Relaxed structures: AuAl2

Biaxial strain was applied to AuAl2 in the (111) plane. Positive strain is tensile. The atoms and the rest of the lattice relaxed, so that the only stress is the imposed one.

AuAl2 (Fm-3m), relaxed in BEEF-vdW (VASP):
{"group": "Fm-3m", "cell": {"a": 6.083}, "sites": [["Al", "8c", 0.25, 0.25, 0.25], ["Au", "4a", 0, 0, 0]]}

AuAl2 (Fm-3m), relaxed in SCAN (VASP):
{"group": "Fm-3m", "cell": {"a": 5.965}, "sites": [["Al", "8c", 0.25, 0.25, 0.25], ["Au", "4a", 0, 0, 0]]}

AuAl2 (Fm-3m), -2% biaxial strain in the (111) plane, relaxed in r2SCAN (VASP):
{"group": "R-3m", "cell": {"a": 4.161, "c": 10.603}, "sites": [["Al", "6c", 0, 0, 0.2458], ["Au", "3a", 0, 0, 0]]}

AuAl2 (Fm-3m), -2% biaxial strain in the (111) plane, relaxed in PBEsol (GPAW):
{"group": "R-3m", "cell": {"a": 4.166, "c": 10.621}, "sites": [["Al", "6c", 0, 0, 0.2457], ["Au", "3a", 0, 0, 0]]}

AuAl2 (Fm-3m), -2% biaxial strain in the (111) plane, relaxed in LDA (VASP):
{"group": "R-3m", "cell": {"a": 4.135, "c": 10.543}, "sites": [["Al", "6c", 0, 0, 0.2457], ["Au", "3a", 0, 0, 0]]}

AuAl2 (Fm-3m), -2% biaxial strain in the (111) plane, relaxed in BEEF-vdW (VASP):
{"group": "R-3m", "cell": {"a": 4.215, "c": 10.744}, "sites": [["Al", "6c", 0, 0, 0.2454], ["Au", "3a", 0, 0, 0]]}

AuAl2 (Fm-3m), -2% biaxial strain in the (111) plane, relaxed in SCAN (VASP):
{"group": "R-3m", "cell": {"a": 4.134, "c": 10.519}, "sites": [["Al", "6c", 0, 0, 0.2464], ["Au", "3a", 0, 0, 0]]}

AuAl2 (Fm-3m), -1% biaxial strain in the (111) plane, relaxed in r2SCAN (VASP):
{"group": "R-3m", "cell": {"a": 4.204, "c": 10.502}, "sites": [["Al", "6c", 0, 0, 0.2478], ["Au", "3a", 0, 0, 0]]}

AuAl2 (Fm-3m), -1% biaxial strain in the (111) plane, relaxed in PBEsol (GPAW):
{"group": "R-3m", "cell": {"a": 4.208, "c": 10.52}, "sites": [["Al", "6c", 0, 0, 0.2477], ["Au", "3a", 0, 0, 0]]}

AuAl2 (Fm-3m), -1% biaxial strain in the (111) plane, relaxed in LDA (VASP):
{"group": "R-3m", "cell": {"a": 4.177, "c": 10.442}, "sites": [["Al", "6c", 0, 0, 0.2477], ["Au", "3a", 0, 0, 0]]}

AuAl2 (Fm-3m), -1% biaxial strain in the (111) plane, relaxed in BEEF-vdW (VASP):
{"group": "R-3m", "cell": {"a": 4.258, "c": 10.65}, "sites": [["Al", "6c", 0, 0, 0.2474], ["Au", "3a", 0, 0, 0]]}

AuAl2 (Fm-3m), -1% biaxial strain in the (111) plane, relaxed in SCAN (VASP):
{"group": "R-3m", "cell": {"a": 4.176, "c": 10.422}, "sites": [["Al", "6c", 0, 0, 0.2482], ["Au", "3a", 0, 0, 0]]}

AuAl2 (Fm-3m), +1% biaxial strain in the (111) plane, relaxed in r2SCAN (VASP):
{"group": "R-3m", "cell": {"a": 4.289, "c": 10.306}, "sites": [["Al", "6c", 0, 0, 0.2522], ["Au", "3a", 0, 0, 0]]}

AuAl2 (Fm-3m), +1% biaxial strain in the (111) plane, relaxed in PBEsol (GPAW):
{"group": "R-3m", "cell": {"a": 4.293, "c": 10.313}, "sites": [["Al", "6c", 0, 0, 0.2523], ["Au", "3a", 0, 0, 0]]}

AuAl2 (Fm-3m), +1% biaxial strain in the (111) plane, relaxed in LDA (VASP):
{"group": "R-3m", "cell": {"a": 4.261, "c": 10.235}, "sites": [["Al", "6c", 0, 0, 0.2522], ["Au", "3a", 0, 0, 0]]}

AuAl2 (Fm-3m), +1% biaxial strain in the (111) plane, relaxed in BEEF-vdW (VASP):
{"group": "R-3m", "cell": {"a": 4.344, "c": 10.436}, "sites": [["Al", "6c", 0, 0, 0.2524], ["Au", "3a", 0, 0, 0]]}

AuAl2 (Fm-3m), +1% biaxial strain in the (111) plane, relaxed in SCAN (VASP):
{"group": "R-3m", "cell": {"a": 4.26, "c": 10.241}, "sites": [["Al", "6c", 0, 0, 0.2519], ["Au", "3a", 0, 0, 0]]}

AuAl2 (Fm-3m), +2% biaxial strain in the (111) plane, relaxed in r2SCAN (VASP):
{"group": "R-3m", "cell": {"a": 4.331, "c": 10.237}, "sites": [["Al", "6c", 0, 0, 0.2538], ["Au", "3a", 0, 0, 0]]}

AuAl2 (Fm-3m), +2% biaxial strain in the (111) plane, relaxed in PBEsol (GPAW):
{"group": "R-3m", "cell": {"a": 4.336, "c": 10.247}, "sites": [["Al", "6c", 0, 0, 0.2537], ["Au", "3a", 0, 0, 0]]}

AuAl2 (Fm-3m), +2% biaxial strain in the (111) plane, relaxed in LDA (VASP):
{"group": "R-3m", "cell": {"a": 4.303, "c": 10.162}, "sites": [["Al", "6c", 0, 0, 0.2539], ["Au", "3a", 0, 0, 0]]}

AuAl2 (Fm-3m), +2% biaxial strain in the (111) plane, relaxed in BEEF-vdW (VASP):
{"group": "R-3m", "cell": {"a": 4.387, "c": 10.373}, "sites": [["Al", "6c", 0, 0, 0.254], ["Au", "3a", 0, 0, 0]]}

AuAl2 (Fm-3m), +2% biaxial strain in the (111) plane, relaxed in SCAN (VASP):
{"group": "R-3m", "cell": {"a": 4.303, "c": 10.177}, "sites": [["Al", "6c", 0, 0, 0.2531], ["Au", "3a", 0, 0, 0]]}

AuAl2 (Fm-3m), +2% biaxial strain in the (111) plane, other dimensions held, relaxed in r2SCAN (VASP):
{"group": "R-3m", "cell": {"a": 4.331, "c": 10.401}, "sites": [["Al", "6c", 0, 0, 0.2522], ["Au", "3a", 0, 0, 0]]}

AuAl2 (Fm-3m), +2% biaxial strain in the (111) plane, other dimensions held, relaxed in PBEsol (GPAW):
{"group": "R-3m", "cell": {"a": 4.336, "c": 10.412}, "sites": [["Al", "6c", 0, 0, 0.2522], ["Au", "3a", 0, 0, 0]]}

AuAl2 (Fm-3m), +2% biaxial strain in the (111) plane, other dimensions held, relaxed in LDA (VASP):
{"group": "R-3m", "cell": {"a": 4.303, "c": 10.334}, "sites": [["Al", "6c", 0, 0, 0.2522], ["Au", "3a", 0, 0, 0]]}

AuAl2 (Fm-3m), +2% biaxial strain in the (111) plane, other dimensions held, relaxed in BEEF-vdW (VASP):
{"group": "R-3m", "cell": {"a": 4.387, "c": 10.535}, "sites": [["Al", "6c", 0, 0, 0.2524], ["Au", "3a", 0, 0, 0]]}

AuAl2 (Fm-3m), +2% biaxial strain in the (111) plane, other dimensions held, relaxed in SCAN (VASP):
{"group": "R-3m", "cell": {"a": 4.303, "c": 10.332}, "sites": [["Al", "6c", 0, 0, 0.2518], ["Au", "3a", 0, 0, 0]]}
